Relaxed structures: NbSnS4

In NbSnS4, every Sn atom was replaced by Ti, Hf or Pt. Each began in the structure of NbSnS4, and the atoms and the lattice relaxed within its symmetry.

NbTiS4 (P-3m1), relaxed in PBE+D3(BJ) (VASP):
{"group": "P-3m1", "cell": {"a": 3.337, "c": 11.239}, "sites": [["Nb", "1b", 0, 0, 0.5], ["S", "2d", "1/3", "2/3", 0.3627], ["S", "2d", "1/3", "2/3", 0.872], ["Ti", "1a", 0, 0, 0]]}

NbTiS4 (P-3m1), relaxed in LDA (SIESTA):
{"group": "P-3m1", "cell": {"a": 3.307, "c": 11.055}, "sites": [["Nb", "1b", 0, 0, 0.5], ["S", "2d", "1/3", "2/3", 0.3605], ["S", "2d", "1/3", "2/3", 0.8701], ["Ti", "1a", 0, 0, 0]]}

NbHfS4 (P-3m1), relaxed in r2SCAN+D3(BJ) (VASP):
{"group": "P-3m1", "cell": {"a": 3.501, "c": 11.71}, "sites": [["Hf", "1a", 0, 0, 0], ["Nb", "1b", 0, 0, 0.5], ["S", "2d", "1/3", "2/3", 0.3748], ["S", "2d", "1/3", "2/3", 0.8731]]}

NbHfS4 (P-3m1), relaxed in LDA (SIESTA):
{"group": "P-3m1", "cell": {"a": 3.422, "c": 11.187}, "sites": [["Hf", "1a", 0, 0, 0], ["Nb", "1b", 0, 0, 0.5], ["S", "2d", "1/3", "2/3", 0.3669], ["S", "2d", "1/3", "2/3", 0.8653]]}

NbPtS4 (P-3m1), relaxed in PBE+D3(BJ) (VASP):
{"group": "P-3m1", "cell": {"a": 3.449, "c": 10.714}, "sites": [["Nb", "1b", 0, 0, 0.5], ["Pt", "1a", 0, 0, 0], ["S", "2d", "1/3", "2/3", 0.3603], ["S", "2d", "1/3", "2/3", 0.8804]]}

NbPtS4 (P-3m1), relaxed in LDA (GPAW):
{"group": "P-3m1", "cell": {"a": 3.421, "c": 10.532}, "sites": [["Nb", "1b", 0, 0, 0.5], ["Pt", "1a", 0, 0, 0], ["S", "2d", "1/3", "2/3", 0.3591], ["S", "2d", "1/3", "2/3", 0.8799]]}

NbTiS4 (P-3m1), held on the lattice of NbSnS4, relaxed in r2SCAN+D3(BJ) (VASP):
{"group": "P-3m1", "cell": {"a": 3.522, "c": 11.76}, "sites": [["Nb", "1b", 0, 0, 0.5], ["S", "2d", "1/3", "2/3", 0.3757], ["S", "2d", "1/3", "2/3", 0.8839], ["Ti", "1a", 0, 0, 0]]}

NbTiS4 (P-3m1), held on the lattice of NbSnS4, relaxed in PBE+D3(BJ) (VASP):
{"group": "P-3m1", "cell": {"a": 3.503, "c": 11.468}, "sites": [["Nb", "1b", 0, 0, 0.5], ["S", "2d", "1/3", "2/3", 0.3711], ["S", "2d", "1/3", "2/3", 0.8798], ["Ti", "1a", 0, 0, 0]]}

NbTiS4 (P-3m1), held on the lattice of NbSnS4, relaxed in LDA (SIESTA):
{"group": "P-3m1", "cell": {"a": 3.485, "c": 11.144}, "sites": [["Nb", "1b", 0, 0, 0.5], ["S", "2d", "1/3", "2/3", 0.3684], ["S", "2d", "1/3", "2/3", 0.8774], ["Ti", "1a", 0, 0, 0]]}
